Relaxed structures: Ta3Pd2

Biaxial strain was applied to Ta3Pd2 in the (001) plane. Positive strain is tensile. The atoms and the rest of the lattice relaxed, so that the only stress is the imposed one.

Ta3Pd2 (I4/mmm), relaxed in LDA (Quantum ESPRESSO):
{"group": "I4/mmm", "cell": {"a": 3.251, "c": 15.132}, "sites": [["Pd", "4e", 0, 0, 0.199], ["Ta", "2a", 0, 0, 0], ["Ta", "4e", 0, 0, 0.3926]]}

Ta3Pd2 (I4/mmm), relaxed in r2SCAN+SOC (our DFT code):
{"group": "I4/mmm", "cell": {"a": 3.283, "c": 15.482}, "sites": [["Pd", "4e", 0, 0, 0.1984], ["Ta", "2a", 0, 0, 0], ["Ta", "4e", 0, 0, 0.3921]]}

Ta3Pd2 (I4/mmm), relaxed in r2SCAN-L (VASP):
{"group": "I4/mmm", "cell": {"a": 3.298, "c": 15.549}, "sites": [["Pd", "4e", 0, 0, 0.1985], ["Ta", "2a", 0, 0, 0], ["Ta", "4e", 0, 0, 0.3929]]}

Ta3Pd2 (I4/mmm), -2% biaxial strain in the (001) plane, relaxed in r2SCAN (our DFT code):
{"group": "I4/mmm", "cell": {"a": 3.219, "c": 15.92}, "sites": [["Pd", "4e", 0, 0, 0.1979], ["Ta", "2a", 0, 0, 0], ["Ta", "4e", 0, 0, 0.3922]]}

Ta3Pd2 (I4/mmm), -2% biaxial strain in the (001) plane, relaxed in PBEsol (our DFT code):
{"group": "I4/mmm", "cell": {"a": 3.208, "c": 15.684}, "sites": [["Pd", "4e", 0, 0, 0.1983], ["Ta", "2a", 0, 0, 0], ["Ta", "4e", 0, 0, 0.3928]]}

Ta3Pd2 (I4/mmm), -2% biaxial strain in the (001) plane, relaxed in r2SCAN+SOC (our DFT code):
{"group": "I4/mmm", "cell": {"a": 3.217, "c": 15.937}, "sites": [["Pd", "4e", 0, 0, 0.1979], ["Ta", "2a", 0, 0, 0], ["Ta", "4e", 0, 0, 0.392]]}

Ta3Pd2 (I4/mmm), -2% biaxial strain in the (001) plane, relaxed in r2SCAN-L (VASP):
{"group": "I4/mmm", "cell": {"a": 3.232, "c": 16.009}, "sites": [["Pd", "4e", 0, 0, 0.198], ["Ta", "2a", 0, 0, 0], ["Ta", "4e", 0, 0, 0.393]]}

Ta3Pd2 (I4/mmm), -2% biaxial strain in the (001) plane, relaxed in HSE06 (our DFT code):
{"group": "I4/mmm", "cell": {"a": 3.203, "c": 16.058}, "sites": [["Pd", "4e", 0, 0, 0.1976], ["Ta", "2a", 0, 0, 0], ["Ta", "4e", 0, 0, 0.3922]]}

Ta3Pd2 (I4/mmm), -1% biaxial strain in the (001) plane, relaxed in r2SCAN (our DFT code):
{"group": "I4/mmm", "cell": {"a": 3.252, "c": 15.67}, "sites": [["Pd", "4e", 0, 0, 0.1981], ["Ta", "2a", 0, 0, 0], ["Ta", "4e", 0, 0, 0.3924]]}

Ta3Pd2 (I4/mmm), -1% biaxial strain in the (001) plane, relaxed in PBEsol (our DFT code):
{"group": "I4/mmm", "cell": {"a": 3.241, "c": 15.471}, "sites": [["Pd", "4e", 0, 0, 0.1986], ["Ta", "2a", 0, 0, 0], ["Ta", "4e", 0, 0, 0.3926]]}

Ta3Pd2 (I4/mmm), -1% biaxial strain in the (001) plane, relaxed in r2SCAN+SOC (our DFT code):
{"group": "I4/mmm", "cell": {"a": 3.25, "c": 15.695}, "sites": [["Pd", "4e", 0, 0, 0.1981], ["Ta", "2a", 0, 0, 0], ["Ta", "4e", 0, 0, 0.392]]}

Ta3Pd2 (I4/mmm), -1% biaxial strain in the (001) plane, relaxed in r2SCAN-L (VASP):
{"group": "I4/mmm", "cell": {"a": 3.265, "c": 15.756}, "sites": [["Pd", "4e", 0, 0, 0.1982], ["Ta", "2a", 0, 0, 0], ["Ta", "4e", 0, 0, 0.393]]}

Ta3Pd2 (I4/mmm), -1% biaxial strain in the (001) plane, relaxed in HSE06 (our DFT code):
{"group": "I4/mmm", "cell": {"a": 3.236, "c": 15.827}, "sites": [["Pd", "4e", 0, 0, 0.198], ["Ta", "2a", 0, 0, 0], ["Ta", "4e", 0, 0, 0.3917]]}

Ta3Pd2 (I4/mmm), +1% biaxial strain in the (001) plane, relaxed in r2SCAN (our DFT code):
{"group": "I4/mmm", "cell": {"a": 3.318, "c": 15.292}, "sites": [["Pd", "4e", 0, 0, 0.1986], ["Ta", "2a", 0, 0, 0], ["Ta", "4e", 0, 0, 0.3922]]}

Ta3Pd2 (I4/mmm), +1% biaxial strain in the (001) plane, relaxed in PBEsol (our DFT code):
{"group": "I4/mmm", "cell": {"a": 3.307, "c": 15.118}, "sites": [["Pd", "4e", 0, 0, 0.1991], ["Ta", "2a", 0, 0, 0], ["Ta", "4e", 0, 0, 0.3923]]}

Ta3Pd2 (I4/mmm), +1% biaxial strain in the (001) plane, relaxed in r2SCAN+SOC (our DFT code):
{"group": "I4/mmm", "cell": {"a": 3.315, "c": 15.298}, "sites": [["Pd", "4e", 0, 0, 0.1986], ["Ta", "2a", 0, 0, 0], ["Ta", "4e", 0, 0, 0.3921]]}

Ta3Pd2 (I4/mmm), +1% biaxial strain in the (001) plane, relaxed in r2SCAN-L (VASP):
{"group": "I4/mmm", "cell": {"a": 3.331, "c": 15.369}, "sites": [["Pd", "4e", 0, 0, 0.1988], ["Ta", "2a", 0, 0, 0], ["Ta", "4e", 0, 0, 0.3928]]}

Ta3Pd2 (I4/mmm), +1% biaxial strain in the (001) plane, relaxed in HSE06 (our DFT code):
{"group": "I4/mmm", "cell": {"a": 3.301, "c": 15.451}, "sites": [["Pd", "4e", 0, 0, 0.1985], ["Ta", "2a", 0, 0, 0], ["Ta", "4e", 0, 0, 0.391]]}

Ta3Pd2 (I4/mmm), +2% biaxial strain in the (001) plane, relaxed in r2SCAN (our DFT code):
{"group": "I4/mmm", "cell": {"a": 3.35, "c": 15.129}, "sites": [["Pd", "4e", 0, 0, 0.1988], ["Ta", "2a", 0, 0, 0], ["Ta", "4e", 0, 0, 0.3921]]}

Ta3Pd2 (I4/mmm), +2% biaxial strain in the (001) plane, relaxed in PBEsol (our DFT code):
{"group": "I4/mmm", "cell": {"a": 3.339, "c": 14.964}, "sites": [["Pd", "4e", 0, 0, 0.1993], ["Ta", "2a", 0, 0, 0], ["Ta", "4e", 0, 0, 0.3922]]}

Ta3Pd2 (I4/mmm), +2% biaxial strain in the (001) plane, relaxed in LDA (Quantum ESPRESSO):
{"group": "I4/mmm", "cell": {"a": 3.316, "c": 14.815}, "sites": [["Pd", "4e", 0, 0, 0.1994], ["Ta", "2a", 0, 0, 0], ["Ta", "4e", 0, 0, 0.3923]]}

Ta3Pd2 (I4/mmm), +2% biaxial strain in the (001) plane, relaxed in r2SCAN+SOC (our DFT code):
{"group": "I4/mmm", "cell": {"a": 3.348, "c": 15.133}, "sites": [["Pd", "4e", 0, 0, 0.1988], ["Ta", "2a", 0, 0, 0], ["Ta", "4e", 0, 0, 0.392]]}

Ta3Pd2 (I4/mmm), +2% biaxial strain in the (001) plane, relaxed in r2SCAN-L (VASP):
{"group": "I4/mmm", "cell": {"a": 3.364, "c": 15.204}, "sites": [["Pd", "4e", 0, 0, 0.199], ["Ta", "2a", 0, 0, 0], ["Ta", "4e", 0, 0, 0.3928]]}

Ta3Pd2 (I4/mmm), +2% biaxial strain in the (001) plane, relaxed in HSE06 (our DFT code):
{"group": "I4/mmm", "cell": {"a": 3.334, "c": 15.276}, "sites": [["Pd", "4e", 0, 0, 0.1987], ["Ta", "2a", 0, 0, 0], ["Ta", "4e", 0, 0, 0.3909]]}

Ta3Pd2 (I4/mmm), +2% biaxial strain in the (001) plane, other dimensions held, relaxed in r2SCAN (our DFT code):
{"group": "I4/mmm", "cell": {"a": 3.35, "c": 15.468}, "sites": [["Pd", "4e", 0, 0, 0.1979], ["Ta", "2a", 0, 0, 0], ["Ta", "4e", 0, 0, 0.3923]]}

Ta3Pd2 (I4/mmm), +2% biaxial strain in the (001) plane, other dimensions held, relaxed in PBEsol (our DFT code):
{"group": "I4/mmm", "cell": {"a": 3.339, "c": 15.286}, "sites": [["Pd", "4e", 0, 0, 0.1985], ["Ta", "2a", 0, 0, 0], ["Ta", "4e", 0, 0, 0.3923]]}

Ta3Pd2 (I4/mmm), +2% biaxial strain in the (001) plane, other dimensions held, relaxed in r2SCAN+SOC (our DFT code):
{"group": "I4/mmm", "cell": {"a": 3.348, "c": 15.482}, "sites": [["Pd", "4e", 0, 0, 0.1979], ["Ta", "2a", 0, 0, 0], ["Ta", "4e", 0, 0, 0.3921]]}

Ta3Pd2 (I4/mmm), +2% biaxial strain in the (001) plane, other dimensions held, relaxed in r2SCAN-L (VASP):
{"group": "I4/mmm", "cell": {"a": 3.364, "c": 15.55}, "sites": [["Pd", "4e", 0, 0, 0.198], ["Ta", "2a", 0, 0, 0], ["Ta", "4e", 0, 0, 0.393]]}

Ta3Pd2 (I4/mmm), +2% biaxial strain in the (001) plane, other dimensions held, relaxed in HSE06 (our DFT code):
{"group": "I4/mmm", "cell": {"a": 3.334, "c": 15.63}, "sites": [["Pd", "4e", 0, 0, 0.1977], ["Ta", "2a", 0, 0, 0], ["Ta", "4e", 0, 0, 0.3913]]}
